Relaxed structures: CsSnAlF6

In CsSnAlF6, every Cs atom was replaced by Na, K or Rb. Each began in the structure of CsSnAlF6, and the atoms and the lattice relaxed within its symmetry.

CsSnAlF6 (P1), relaxed in AM05 (SIESTA):
9
Lattice="5.5451 0.0315 0.0034 2.6705 4.9153 0.0077 0.0079 0.0278 5.9352" pbc="T T T"
F 1.502 1.327 2.264
F 4.171 1.227 2.407
F 2.971 3.459 2.643
Sn 5.439 3.248 2.913
Al 2.778 1.814 3.429
F 2.718 0.224 4.351
F 1.429 2.515 4.505
F 4.13 2.45 4.597
Cs 0.024 0.033 5.882

NaSnAlF6 (P1), relaxed in AM05 (SIESTA):
9
Lattice="5.486 -0.0581 0.2692 2.5629 4.7922 -0.2322 0.3056 -0.43 4.9382" pbc="T T T"
Na 2.899 4.504 0.03
F 1.463 1.012 1.795
F 3.162 2.989 1.801
F 4.066 0.537 1.887
Sn 5.64 3.016 2.31
Al 2.857 1.511 2.844
F 2.553 0.038 3.905
F 4.245 2.128 3.908
F 7.148 2.516 4.076

KSnAlF6 (P1), relaxed in r2SCAN (our DFT code):
9
Lattice="5.4675 0.0059 -0.0406 2.6111 4.8287 -0.0532 -0.038 -0.025 4.8848" pbc="T T T"
F 1.524 1.106 1.695
F 4.149 1.141 1.914
F 2.886 3.318 1.967
Sn 5.257 3.203 2.195
Al 2.697 1.727 2.841
F 2.669 0.176 3.768
F 1.34 2.456 3.802
F 4.014 2.469 3.935
K 5.416 0.056 4.671

KSnAlF6 (P1), relaxed in AM05 (SIESTA):
9
Lattice="5.4808 0.0498 -0.0269 2.6559 4.8498 -0.0644 -0.0253 -0.0419 5.0377" pbc="T T T"
F 1.443 1.2 1.807
F 4.112 1.128 1.903
F 2.883 3.373 2.071
Sn 5.381 3.193 2.264
Al 2.739 1.752 2.929
F 2.685 0.179 3.861
F 4.096 2.428 4.03
F 1.399 2.493 3.967
K 0.003 0.003 4.849

RbSnAlF6 (P1), relaxed in AM05 (SIESTA):
9
Lattice="5.5152 0.0407 -0.0171 2.6644 4.8841 -0.0242 -0.0144 0.0007 5.4488" pbc="T T T"
F 1.468 1.273 2.013
F 4.137 1.188 2.126
F 2.921 3.425 2.341
Sn 5.41 3.223 2.574
Al 2.756 1.788 3.156
F 2.703 0.204 4.081
F 1.412 2.503 4.22
F 4.111 2.44 4.293
Rb 0.012 0.027 5.321

RbSnAlF6 (P1), held on the lattice of CsSnAlF6, relaxed in PBEsol (our DFT code):
9
Lattice="5.517 0.006 -0.0028 2.6344 4.912 0.001 0.0012 0.0234 5.8497" pbc="T T T"
Rb 0.044 0.077 0.076
F 1.491 1.312 2.19
F 4.131 1.199 2.355
F 2.975 3.416 2.56
Sn 5.367 3.224 2.888
Al 2.74 1.787 3.355
F 2.649 0.215 4.271
F 1.424 2.519 4.416
F 4.101 2.412 4.514

RbSnAlF6 (P1), held on the lattice of CsSnAlF6, relaxed in AM05 (SIESTA):
9
Lattice="5.5445 0.0324 0.0031 2.6711 4.9145 0.0082 0.0075 0.0286 5.9336" pbc="T T T"
F 1.479 1.321 2.267
F 4.151 1.185 2.394
F 2.988 3.438 2.6
Sn 5.439 3.256 2.924
Al 2.776 1.806 3.418
F 2.677 0.225 4.364
F 1.456 2.553 4.508
F 4.139 2.426 4.588
Rb 0.056 0.09 5.917
